Relaxed structures: Hg3ZnS2Se2

In Hg3ZnS2Se2, every Zn atom was replaced by Mg or Cd. Each began in the structure of Hg3ZnS2Se2, and the atoms and the lattice relaxed within its symmetry.

Hg3ZnS2Se2 (Cmm2), relaxed in B1WC (VASP):
{"group": "Cmm2", "cell": {"a": 8.253, "b": 8.325, "c": 5.862}, "sites": [["Hg", "2b", 0, 0.5, 0.9992], ["Hg", "4c", 0.25, 0.25, 0.4866], ["S", "4d", 0.2379, 0, 0.2376], ["Se", "4e", 0, 0.2335, 0.7653], ["Zn", "2a", 0, 0, 0.0218]]}

Hg3ZnS2Se2 (Cmm2), relaxed in HSE06 (VASP):
{"group": "Cmm2", "cell": {"a": 8.352, "b": 8.417, "c": 5.932}, "sites": [["Hg", "2b", 0, 0.5, 0.0011], ["Hg", "4c", 0.25, 0.25, 0.4874], ["S", "4d", 0.2378, 0, 0.2379], ["Se", "4e", 0, 0.2349, 0.7643], ["Zn", "2a", 0, 0, 0.0195]]}

Hg3ZnS2Se2 (Cmm2), relaxed in LDA (CP2K):
{"group": "Cmm2", "cell": {"a": 8.198, "b": 8.274, "c": 5.827}, "sites": [["Hg", "2b", 0, 0.5, 0.0015], ["Hg", "4c", 0.25, 0.25, 0.4863], ["S", "4d", 0.2369, 0, 0.2369], ["Se", "4e", 0, 0.2333, 0.7658], ["Zn", "2a", 0, 0, 0.0206]]}

Hg3MgS2Se2 (Cmm2), relaxed in B1WC (VASP):
{"group": "Cmm2", "cell": {"a": 8.386, "b": 8.395, "c": 5.934}, "sites": [["Hg", "2b", 0, 0.5, 0.001], ["Hg", "4c", 0.25, 0.25, 0.4874], ["Mg", "2a", 0, 0, 0.023], ["S", "4d", 0.2466, 0, 0.2443], ["Se", "4e", 0, 0.2405, 0.7563]]}

Hg3MgS2Se2 (Cmm2), relaxed in LDA (CP2K):
{"group": "Cmm2", "cell": {"a": 8.355, "b": 8.36, "c": 5.915}, "sites": [["Hg", "2b", 0, 0.5, 0.0054], ["Hg", "4c", 0.25, 0.25, 0.4869], ["Mg", "2a", 0, 0, 0.0189], ["S", "4d", 0.2477, 0, 0.2461], ["Se", "4e", 0, 0.243, 0.7548]]}

Hg3CdS2Se2 (Cmm2), relaxed in B1WC (VASP):
{"group": "Cmm2", "cell": {"a": 8.439, "b": 8.462, "c": 5.99}, "sites": [["Cd", "2a", 0, 0, 0.0145], ["Hg", "2b", 0, 0.5, 0.009], ["Hg", "4c", 0.25, 0.25, 0.4875], ["S", "4d", 0.2496, 0, 0.2493], ["Se", "4e", 0, 0.248, 0.7514]]}

Hg3CdS2Se2 (Cmm2), relaxed in HSE06 (VASP):
{"group": "Cmm2", "cell": {"a": 8.552, "b": 8.558, "c": 6.036}, "sites": [["Cd", "2a", 0, 0, 0.9851], ["Hg", "2b", 0, 0.5, 0.9919], ["Hg", "4c", 0.25, 0.25, 0.5113], ["S", "4e", 0, 0.2498, 0.7511], ["Se", "4d", 0.2479, 0, 0.2491]]}

Hg3CdS2Se2 (Cmm2), relaxed in LDA (CP2K):
{"group": "Cmm2", "cell": {"a": 8.403, "b": 8.405, "c": 5.953}, "sites": [["Cd", "2a", 0, 0, 0.9882], ["Hg", "2b", 0, 0.5, 0.9881], ["Hg", "4c", 0.25, 0.25, 0.5123], ["S", "4e", 0, 0.2493, 0.7506], ["Se", "4d", 0.249, 0, 0.249]]}

Hg3CdS2Se2 (Cmm2), held on the lattice of Hg3ZnS2Se2, relaxed in B1WC (VASP):
{"group": "Cmm2", "cell": {"a": 8.252, "b": 8.325, "c": 5.862}, "sites": [["Cd", "2a", 0, 0, 0.0172], ["Hg", "2b", 0, 0.5, 0.006], ["Hg", "4c", 0.25, 0.25, 0.4859], ["S", "4d", 0.2493, 0.5, 0.25], ["Se", "4e", 0, 0.2466, 0.7525]]}

Hg3CdS2Se2 (Cmm2), held on the lattice of Hg3ZnS2Se2, relaxed in HSE06 (VASP):
{"group": "Cmm2", "cell": {"a": 8.352, "b": 8.417, "c": 5.932}, "sites": [["Cd", "2a", 0, 0, 0.0162], ["Hg", "2b", 0, 0.5, 0.0058], ["Hg", "4c", 0.25, 0.25, 0.4869], ["S", "4d", 0.2494, 0.5, 0.2501], ["Se", "4e", 0, 0.247, 0.7521]]}

Hg3CdS2Se2 (Cmm2), held on the lattice of Hg3ZnS2Se2, relaxed in LDA (CP2K):
{"group": "Cmm2", "cell": {"a": 8.198, "b": 8.274, "c": 5.827}, "sites": [["Cd", "2a", 0, 0, 0.0133], ["Hg", "2b", 0, 0.5, 0.009], ["Hg", "4c", 0.25, 0.25, 0.4856], ["S", "4d", 0.2499, 0, 0.2506], ["Se", "4e", 0, 0.2478, 0.7526]]}
